Relaxed structures: HfZrSe2Te2

In HfZrSe2Te2, one Te atom in 8 was replaced by S or I. All runs used one cell of 24 atoms, in which the atoms and the lattice relaxed.

HfZrSe2Te2 (P2/m), relaxed in r2SCAN+D3(BJ):
{"group": "P2/m", "cell": {"a": 6.581, "b": 3.871, "c": 6.692, "beta": 93.03}, "sites": [["Hf", "1a", 0, 0, 0], ["Se", "2m", 0.2282, 0, 0.6817], ["Te", "2n", 0.2773, 0.5, 0.1782], ["Zr", "1f", 0, 0.5, 0.5]]}

S substituting for Te in HfZrSe2Te2 (P2/m), 1 in 8, relaxed in r2SCAN+D3(BJ):
24
Lattice="-6.5282 0 6.4159 6.7931 0 6.6865 0.1325 7.7101 6.5512" pbc="T T T"
Se -2.008 0.012 4.985
Se 4.601 0.016 5.111
S 1.238 1.928 5.21
Hf 0.166 0.059 6.526
Zr -3.196 1.928 6.463
Hf 0.166 3.796 6.526
Zr 3.414 1.928 6.584
Se -4.371 0.005 7.941
Se -4.371 3.85 7.941
Se 2.323 3.877 8.111
Te -0.986 5.766 8.321
Te -1.02 1.928 8.363
Te 5.649 1.928 8.457
Te -5.268 5.745 11.149
Te 1.392 1.928 11.275
Te 1.393 5.82 11.284
Se -1.927 3.839 11.526
Se 4.785 3.843 11.672
Zr -3.062 5.785 13.016
Hf 0.26 3.862 13.071
Zr 3.599 5.78 13.152
Se 2.456 7.688 14.662
Te -0.854 5.799 14.872
Hf 0.392 7.703 19.622

S substituting for Te in HfZrSe2Te2 (P2/m), 1 in 8, relaxed in rVV10:
24
Lattice="-6.5926 0 6.4196 6.8552 0 6.6852 0.1313 7.7714 6.5524" pbc="T T T"
Se -2.034 0.011 4.953
Se 4.643 0.016 5.077
S 1.252 1.943 5.18
Hf 0.166 0.063 6.517
Zr -3.231 1.943 6.467
Hf 0.166 3.823 6.517
Zr 3.445 1.943 6.578
Se -4.413 0.006 7.983
Se -4.413 3.88 7.983
Se 2.344 3.906 8.144
Te -1.034 1.943 8.395
Te -1.003 5.808 8.355
Te 5.696 1.943 8.495
Te -5.317 5.795 11.119
Te 1.405 1.943 11.246
Te 1.407 5.862 11.252
Se -1.949 3.87 11.497
Se 4.821 3.875 11.638
Zr -3.099 5.829 13.022
Hf 0.258 3.893 13.078
Zr 3.625 5.828 13.155
Se 2.475 7.751 14.696
Te -0.872 5.849 14.908
Hf 0.389 7.764 19.631

I substituting for Te in HfZrSe2Te2 (P2/m), 1 in 8, relaxed in r2SCAN+D3(BJ):
24
Lattice="-6.4672 0 6.4057 6.874 0 6.8267 0.2034 7.7415 6.6162" pbc="T T T"
I 1.349 1.935 4.822
Se 4.714 0.023 5.247
Hf -6.435 0.008 6.383
Zr -3.126 1.935 6.511
Hf 0.137 3.959 6.664
Zr 3.661 1.935 6.787
Se -4.311 3.873 7.973
Se 2.347 0.021 8.163
Se 2.347 3.85 8.163
Te -0.923 1.935 8.397
Te -0.964 5.837 8.423
Te 5.757 1.935 8.644
Te -5.131 5.805 11.212
Te 1.575 1.935 11.418
Te 1.54 5.807 11.423
Se -1.753 3.848 11.653
Se -1.74 7.73 11.66
Se 4.93 3.882 11.871
Zr -2.952 5.776 13.114
Hf 0.439 3.863 13.209
Zr 3.718 5.836 13.325
Hf 0.34 7.653 13.28
Se -4.107 7.739 14.59
Te -0.761 5.776 15.04

I substituting for Te in HfZrSe2Te2 (P2/m), 1 in 8, relaxed in rVV10:
24
Lattice="-6.5383 0 6.4074 6.9387 0 6.8175 0.2002 7.8192 6.6124" pbc="T T T"
I 1.362 1.955 4.794
Se 4.754 0.023 5.206
Hf -6.5 0.007 6.383
Zr -3.165 1.955 6.512
Hf 0.124 4.004 6.662
Zr 3.706 1.955 6.784
Se -4.357 3.914 8.005
Se 2.369 0.022 8.187
Se 2.369 3.887 8.187
Te -0.94 1.955 8.426
Te -0.985 5.897 8.453
Te 5.813 1.955 8.67
Te -5.192 5.865 11.175
Te 1.585 1.955 11.376
Te 1.547 5.864 11.38
Se -1.784 3.887 11.613
Se -1.774 7.808 11.622
Se 4.965 3.921 11.827
Zr -2.996 5.827 13.108
Hf 0.439 3.903 13.201
Zr 3.743 5.902 13.313
Hf 0.325 7.725 13.274
Se -4.156 7.814 14.618
Te -0.784 5.832 15.065
